Orthorhombic Hf2TiC3 from first principles

The starting structure is that of HfC (Fm-3m), with 1/3 of the Hf replaced by Ti in one ordered arrangement.

Method
PBEsol: plane-wave DFT, gave the structure
PET-MAD-S 1.6: machine-learned potential, relaxed for itself
r2SCAN: meta-GGA DFT, relaxed for itself

Computing times, on virtual CPUs of a shared Intel Xeon (Granite Rapids) server
Method | k-points | One run
PBEsol | 8×8×7 | 99 s on 2 CPUs
r2SCAN | 8×8×7 | 2.9 min on 2 CPUs
PET-MAD-S 1.6 | n/a | under 1 s on 1 CPU
One run is the wall time to compute the 12-atom cell from scratch, at fixed geometry with those k-points, plus any analysis of its bands, orbitals and charges, which differs between methods.

The density of states is a broadened average over interpolated bands, and can be 20% or more from the value at the Fermi level itself. The formation energy's elemental references include diamond-cubic C.

Properties
Formation energy (eV/atom): PBEsol gives −0.927, PET-MAD-S 1.6 gives −1.064, r2SCAN gives −1.057
Volume per atom (Å³): PBEsol gives 11.52, PET-MAD-S 1.6 gives 11.81, r2SCAN gives 11.78
Bulk modulus (GPa): PET-MAD-S 1.6 gives 223
Density of states within 0.4 eV of E_F (states/eV per atom): PBEsol gives 0.15, r2SCAN gives 0.13
Highest phonon at Γ (cm⁻¹): PBEsol gives 674, PET-MAD-S 1.6 gives 656

It has no band gap in PBEsol, and the states at the Fermi level are mainly C p and Hf d.

Stability
At 0 K, PBEsol finds no imaginary vibration at the zone centre.

Structure
Orthorhombic, Cmmm (No. 65), with a = 4.521 Å, b = 13.542 Å, c = 4.516 Å
C 4j (0, 0.3296, 1/2), 2d (0, 0, 1/2), 4i (0, 0.1670, 0), 2b (0, 1/2, 0)
Ti 4j (0, 0.1682, 1/2)
Hf 2a (0, 0, 0), 4i (0, 0.3319, 0), 2c (0, 1/2, 1/2)